Relaxed structures: SnW2MoS8

In SnW2MoS8, one Mo atom in 4 was replaced by Nb, Ta or Re. All runs used one cell of 48 atoms, in which the atoms and the lattice relaxed.

SnW2MoS8 (P-6m2), relaxed in r2SCAN+D3(BJ):
{"group": "P-6m2", "cell": {"a": 3.269, "c": 24.65}, "sites": [["Mo", "1b", 0, 0, 0.5], ["S", "2g", 0, 0, 0.1897], ["S", "2g", 0, 0, 0.3137], ["S", "2i", "2/3", "1/3", 0.0667], ["S", "2i", "2/3", "1/3", 0.4382], ["Sn", "1a", 0, 0, 0], ["W", "2i", "2/3", "1/3", 0.2517]]}

SnW2MoS8 (P-6m2), relaxed in rVV10:
{"group": "P-6m2", "cell": {"a": 3.321, "c": 24.694}, "sites": [["Mo", "1b", 0, 0, 0.5], ["S", "2g", 0, 0, 0.1889], ["S", "2g", 0, 0, 0.3144], ["S", "2h", "1/3", "2/3", 0.0681], ["S", "2h", "1/3", "2/3", 0.4375], ["Sn", "1a", 0, 0, 0], ["W", "2h", "1/3", "2/3", 0.2516]]}

SnW2MoS8 (P-6m2), relaxed in HSE06+D3(BJ):
{"group": "P-6m2", "cell": {"a": 3.22, "c": 23.729}, "sites": [["Mo", "1b", 0, 0, 0.5], ["S", "2g", 0, 0, 0.1872], ["S", "2g", 0, 0, 0.3159], ["S", "2h", "1/3", "2/3", 0.0691], ["S", "2h", "1/3", "2/3", 0.4361], ["Sn", "1a", 0, 0, 0], ["W", "2h", "1/3", "2/3", 0.2515]]}

Nb substituting for Mo in SnW2MoS8 (P-6m2), 1 in 4, relaxed in r2SCAN+D3(BJ):
{"group": "P-6m2", "cell": {"a": 6.565, "c": 24.486}, "sites": [["Mo", "3k", 0.0012, 0.5006, 0.5], ["Nb", "1b", 0, 0, 0.5], ["S", "2g", 0, 0, 0.1904], ["S", "2g", 0, 0, 0.3147], ["S", "2i", "2/3", "1/3", 0.0671], ["S", "2i", "2/3", "1/3", 0.4387], ["S", "6n", 0, 0.5, 0.3147], ["S", "6n", "1/6", 0.3333, 0.0671], ["S", "6n", 0.1693, 0.3386, 0.4377], ["S", "6n", 0.5, 0, 0.1904], ["Sn", "1a", 0, 0, 0], ["Sn", "3j", 0, 0.5, 0], ["W", "2i", "2/3", "1/3", 0.2526], ["W", "6n", 0.1667, 0.3334, 0.2526]]}

Nb substituting for Mo in SnW2MoS8 (P-6m2), 1 in 4, relaxed in rVV10:
{"group": "P-6m2", "cell": {"a": 6.668, "c": 24.575}, "sites": [["Mo", "3k", 0.0012, 0.5006, 0.5], ["Nb", "1b", 0, 0, 0.5], ["S", "2g", 0, 0, 0.1893], ["S", "2g", 0, 0, 0.3149], ["S", "2i", "2/3", "1/3", 0.0682], ["S", "2i", "2/3", "1/3", 0.4381], ["S", "6n", 0, 0.5, 0.1893], ["S", "6n", 0, 0.5, 0.315], ["S", "6n", "1/6", "1/3", 0.0682], ["S", "6n", 0.1691, 0.3383, 0.4371], ["Sn", "1a", 0, 0, 0], ["Sn", "3j", 0, 0.5, 0], ["W", "2i", "2/3", "1/3", 0.2522], ["W", "6n", 0.1667, 0.3334, 0.2521]]}

Nb substituting for Mo in SnW2MoS8 (P-6m2), 1 in 4, relaxed in HSE06+D3(BJ):
{"group": "P-6m2", "cell": {"a": 6.466, "c": 23.593}, "sites": [["Mo", "3k", 0.001, 0.5005, 0.5], ["Nb", "1b", 0, 0, 0.5], ["S", "2g", 0, 0, 0.188], ["S", "2g", 0, 0, 0.3169], ["S", "2i", "2/3", "1/3", 0.0693], ["S", "2i", "2/3", "1/3", 0.4368], ["S", "6n", 0.0001, 0.5, 0.317], ["S", "6n", 0.1667, 0.3333, 0.0693], ["S", "6n", 0.1694, 0.3388, 0.4356], ["S", "6n", 0.5, 0, 0.188], ["Sn", "1a", 0, 0, 0], ["Sn", "3j", 0, 0.5, 0], ["W", "2i", "2/3", "1/3", 0.2525], ["W", "6n", 0.1667, 0.3334, 0.2525]]}

Ta substituting for Mo in SnW2MoS8 (P-6m2), 1 in 4, relaxed in r2SCAN+D3(BJ):
{"group": "P-6m2", "cell": {"a": 6.563, "c": 24.499}, "sites": [["Mo", "3k", 0.0003, 0.5002, 0.5], ["S", "2g", 0, 0, 0.1903], ["S", "2g", 0, 0, 0.3145], ["S", "2i", "2/3", "1/3", 0.067], ["S", "2i", "2/3", "1/3", 0.4386], ["S", "6n", 0, 0.5, 0.3146], ["S", "6n", "1/6", 0.3333, 0.067], ["S", "6n", 0.1686, 0.3371, 0.4378], ["S", "6n", 0.5, 0, 0.1903], ["Sn", "1a", 0, 0, 0], ["Sn", "3j", 0, 0.5, 0], ["Ta", "1b", 0, 0, 0.5], ["W", "2i", "2/3", "1/3", 0.2525], ["W", "6n", 0.1667, 0.3334, 0.2524]]}

Ta substituting for Mo in SnW2MoS8 (P-6m2), 1 in 4, relaxed in rVV10:
{"group": "P-6m2", "cell": {"a": 6.667, "c": 24.585}, "sites": [["Mo", "3k", 0.0003, 0.5001, 0.5], ["S", "2g", 0, 0, 0.1892], ["S", "2g", 0, 0, 0.3148], ["S", "2i", "2/3", "1/3", 0.0682], ["S", "2i", "2/3", "1/3", 0.438], ["S", "6n", 0, 0.5, 0.3149], ["S", "6n", "1/6", 0.3333, 0.0682], ["S", "6n", 0.1685, 0.337, 0.4371], ["S", "6n", 0.5, 0, 0.1892], ["Sn", "1a", 0, 0, 0], ["Sn", "3j", 0, 0.5, 0], ["Ta", "1b", 0, 0, 0.5], ["W", "2i", "2/3", "1/3", 0.2521], ["W", "6n", 0.1667, 0.3334, 0.2521]]}

Ta substituting for Mo in SnW2MoS8 (P-6m2), 1 in 4, relaxed in HSE06+D3(BJ):
{"group": "P-6m2", "cell": {"a": 6.467, "c": 23.598}, "sites": [["Mo", "3k", 0.0003, 0.5002, 0.5], ["S", "2g", 0, 0, 0.1879], ["S", "2g", 0, 0, 0.3168], ["S", "2i", "2/3", "1/3", 0.0693], ["S", "2i", "2/3", "1/3", 0.4367], ["S", "6n", 0.0001, 0.5, 0.3168], ["S", "6n", 0.1667, 0.3333, 0.0693], ["S", "6n", 0.1691, 0.3382, 0.4356], ["S", "6n", 0.5, 0, 0.1879], ["Sn", "1a", 0, 0, 0], ["Sn", "3j", 0, 0.5, 0], ["Ta", "1b", 0, 0, 0.5], ["W", "2i", "2/3", "1/3", 0.2524], ["W", "6n", 0.1667, 0.3334, 0.2524]]}

Re substituting for Mo in SnW2MoS8 (P-6m2), 1 in 4, relaxed in r2SCAN+D3(BJ):
{"group": "P-6m2", "cell": {"a": 6.548, "c": 24.596}, "sites": [["Mo", "3k", 0.5012, 0.0023, 0.5], ["Re", "1b", 0, 0, 0.5], ["S", "2g", 0, 0, 0.1902], ["S", "2g", 0, 0, 0.3143], ["S", "2i", "2/3", "1/3", 0.0669], ["S", "2i", "2/3", "1/3", 0.4381], ["S", "6n", 0.0002, 0.5001, 0.3143], ["S", "6n", 0.1648, 0.3297, 0.4392], ["S", "6n", 0.1667, 0.3333, 0.0669], ["S", "6n", 0.5, 0.0001, 0.1902], ["Sn", "1a", 0, 0, 0], ["Sn", "3j", 0, 0.5, 0], ["W", "2i", "2/3", "1/3", 0.2523], ["W", "6n", 0.1667, 0.3333, 0.2523]]}

Re substituting for Mo in SnW2MoS8 (P-6m2), 1 in 4, relaxed in rVV10:
{"group": "P-6m2", "cell": {"a": 6.652, "c": 24.649}, "sites": [["Mo", "3k", 0.5011, 0.0022, 0.5], ["Re", "1b", 0, 0, 0.5], ["S", "2g", 0, 0, 0.1893], ["S", "2g", 0, 0, 0.3149], ["S", "2i", "2/3", "1/3", 0.0682], ["S", "2i", "2/3", "1/3", 0.4374], ["S", "6n", 0.0002, 0.5001, 0.3149], ["S", "6n", 0.1649, 0.3299, 0.4384], ["S", "6n", 0.1667, 0.3333, 0.0682], ["S", "6n", 0.5, 0.0001, 0.1893], ["Sn", "1a", 0, 0, 0], ["Sn", "3j", 0, 0.5, 0], ["W", "2i", "2/3", "1/3", 0.2522], ["W", "6n", 0.1667, 0.3333, 0.2521]]}
